Relaxed structures: WMo2Se6

In WMo2Se6, every Mo atom was replaced by Ti, Sn or Ta. Each began in the structure of WMo2Se6, and the atoms and the lattice relaxed within its symmetry.

WMo2Se6 (P-6m2), unstable to distortion according to a learned potential, relaxed in r2SCAN+rVV10 (VASP):
{"group": "P-6m2", "cell": {"a": 3.307, "c": 20.289}, "sites": [["Mo", "2h", "1/3", "2/3", 0.3237], ["Se", "2g", 0, 0, 0.2418], ["Se", "2g", 0, 0, 0.4055], ["Se", "2h", "1/3", "2/3", 0.0822], ["W", "1a", 0, 0, 0]]}

WTi2Se6 (P-6m2), unstable to distortion according to a learned potential, relaxed in rev-vdW-DF2 (VASP):
{"group": "P-6m2", "cell": {"a": 3.408, "c": 19.629}, "sites": [["Se", "2g", 0, 0, 0.2429], ["Se", "2g", 0, 0, 0.4094], ["Se", "2h", "1/3", "2/3", 0.0839], ["Ti", "2h", "1/3", "2/3", 0.3266], ["W", "1a", 0, 0, 0]]}

WSn2Se6 (P-6m2), unstable to distortion according to a learned potential, relaxed in rev-vdW-DF2 (VASP):
{"group": "P-6m2", "cell": {"a": 3.603, "c": 19.827}, "sites": [["Se", "2g", 0, 0, 0.2288], ["Se", "2g", 0, 0, 0.408], ["Se", "2h", "1/3", "2/3", 0.0801], ["Sn", "2h", "1/3", "2/3", 0.3186], ["W", "1a", 0, 0, 0]]}

WTa2Se6 (P-6m2), unstable to distortion according to a learned potential, relaxed in r2SCAN+rVV10 (VASP):
{"group": "P-6m2", "cell": {"a": 3.406, "c": 20.064}, "sites": [["Se", "2g", 0, 0, 0.2406], ["Se", "2g", 0, 0, 0.408], ["Se", "2h", "1/3", "2/3", 0.0813], ["Ta", "2h", "1/3", "2/3", 0.3244], ["W", "1a", 0, 0, 0]]}

WTa2Se6 (P-6m2), unstable to distortion according to a learned potential, relaxed in rev-vdW-DF2 (VASP):
{"group": "P-6m2", "cell": {"a": 3.398, "c": 19.909}, "sites": [["Se", "2g", 0, 0, 0.2394], ["Se", "2g", 0, 0, 0.4102], ["Se", "2h", "1/3", "2/3", 0.083], ["Ta", "2h", "1/3", "2/3", 0.3249], ["W", "1a", 0, 0, 0]]}

WSn2Se6 (P-6m2), held on the lattice of WMo2Se6, relaxed in r2SCAN+rVV10 (VASP):
{"group": "P-6m2", "cell": {"a": 3.307, "c": 20.302}, "sites": [["Se", "2g", 0, 0, 0.2176], ["Se", "2g", 0, 0, 0.4467], ["Se", "2h", "1/3", "2/3", 0.0813], ["Sn", "2h", "1/3", "2/3", 0.3063], ["W", "1a", 0, 0, 0]]}

WSn2Se6 (P-6m2), held on the lattice of WMo2Se6, relaxed in rev-vdW-DF2 (VASP):
{"group": "P-6m2", "cell": {"a": 3.301, "c": 20.196}, "sites": [["Se", "2g", 0, 0, 0.2173], ["Se", "2g", 0, 0, 0.4447], ["Se", "2h", "1/3", "2/3", 0.0828], ["Sn", "2h", "1/3", "2/3", 0.3141], ["W", "1a", 0, 0, 0]]}
